Ti4AgC2Sb (P-6m2)

This crystal was modelled from Ti4AuC2Sb (P-6m2) by replacing Au by Ag.

How was it computed?
Structure relaxed by r2SCAN in our DFT code. Relaxed separately: PBEsol (our DFT code).

Computing times, on virtual CPUs of a shared AMD EPYC server
Method | k-points | One run
r2SCAN (our DFT code) | 15×15×3 | 54 s on 1 CPU
PBEsol (our DFT code) | 15×15×3 | 42 s on 1 CPU
LAK (VASP) | 15×15×3 | not given
HSE06 (our DFT code) | 12×12×3 | 46 s on 8 CPUs
One run is the wall time to compute the 8-atom cell from scratch, at fixed geometry with those k-points, plus any analysis of its bands, orbitals and charges, which differs between methods.

The formation energy's elemental references include diamond-cubic C. The resistivity is only the part that phonons cause in a perfect, ordered crystal, by the Boltzmann equation with harmonic phonons and no thermal expansion. In tests, half of 74 compounds measured 1.1 to 2 times r2SCAN's value, or 1.2 to 2.1 times PBEsol's, in part from their defects. A quarter measured more, carbides often several times as much, and a few about a third less than was computed. The mean over directions is the inverse of the mean conductivity, and is near a polycrystal's value.

Where are the atoms?
Hexagonal, P-6m2 (No. 187), with a = 3.136 Å, c = 13.649 Å
C 2h (1/3, 2/3, 0.2521)
Ti 2i (2/3, 1/3, 0.3348), 2g (0, 0, 0.1704)
Sb 1b (0, 0, 1/2)
Ag 1e (2/3, 1/3, 0)

What does the calculation predict?
Method | Formation energy (eV/atom) | Volume per atom (Å³) | Resistivity from phonons at 300 K (mean over directions), in μΩ cm | Bulk modulus (GPa)
r2SCAN | −0.666 | 14.53 | 32.9 | n/a
PBEsol | −0.642 | 14.16 | 32.0 | 142

It has no band gap in r2SCAN, and the states at the Fermi level are mainly Ti d. It has none in HSE06 either. VdW-DF2 in the program VASP disagrees on the volume per atom, giving 15.73 Å³.

What is known of its stability?
At 0 K, r2SCAN finds no imaginary vibration in a supercell of 400 atoms.